Trigonal As3Se2SCl3 from first principles

This crystal was built from AsSeCl (P3m1) by replacing 33.3% of the Se by S in an ordered pattern.

The geometry is from rVV10 (our DFT code, 420 eV cutoff) under symmetry constraints. Values from the hybrid HSE06+D3(BJ) (our DFT code) and the machine-learned potential MACE-MPA-0+D3(BJ) follow a separate relaxation.

Computing times, on virtual CPUs of a shared AMD EPYC server
Method | k-points | One run
rVV10 (our DFT code) | 5×5×5 | 46 s on 1 CPU
r2SCAN+D3(BJ) (VASP) | 5×5×5 | not given
TASK (VASP) | 5×5×5 | not given
DD-r2SCANH (VASP) | 3×3×3 | not given
HSE06+D3(BJ) (our DFT code) | 3×3×3 | 75 s on 1 CPU
MACE-MPA-0+D3(BJ) | n/a | under 1 s on 1 CPU
One run is the wall time to compute the 9-atom cell from scratch, at fixed geometry with those k-points, plus any analysis of its bands, orbitals and charges, which differs between methods. One run of DD-r2SCANH (VASP) leaves out the run for its permittivity. Semilocal runs correct the energies, forces and stresses of HSE06+D3(BJ) (our DFT code) for a coarse k-mesh, and a single run's time leaves them out.

The formation energy's elemental references include the S8 molecule. HSE06+D3(BJ) (our DFT code): In tests on layered crystals, this functional made a layer's own lattice about 1% too small, and put the layers about 3% too close. The HSE06+D3(BJ) k-mesh is coarse, which can put its gap about 0.05 eV off. The geometry comes from the rVV10 functional, which tends to make lattice constants too large, by up to about 3%.

The crystal is trigonal (R3). Its primitive cell in POSCAR format:
As3Se2SCl3
1.0
-5.6195 3.2444 0
-5.6195 -3.2444 0
3.7463 0 5.9604
Cl As S Se
3 3 1 2
Direct
0.241 0.9098 0.7174
0.5765 0.2333 0.7174
0.9 0.5743 0.7174
0.0066 0.9982 0.0072
0.3357 0.3399 0.0072
0.6649 0.6691 0.0072
0.4092 0.7426 0.2277
0.7521 0.0854 0.2563
0.0857 0.419 0.2571

Property | rVV10 | HSE06+D3(BJ) | MACE-MPA-0+D3(BJ)
Band gap (eV) | 1.09 | 1.76 | n/a
Formation energy (eV/atom) | −0.494 | −0.392 | −0.447
Volume per atom (Å³) | 24.15 | 22.50 | 25.53
Bulk modulus (GPa) | 33 | 34 | 19
Harmonic-mean electron mass (m_e) | 0.359 | 0.316 | n/a

In rVV10 the gap is indirect; the valence edge is mainly Se p and Cl p; the conduction edge is mainly As p.

At 0 K, rVV10 finds no imaginary vibration at the zone centre, though r2SCAN+D3(BJ) in the program VASP finds it unstable against strain.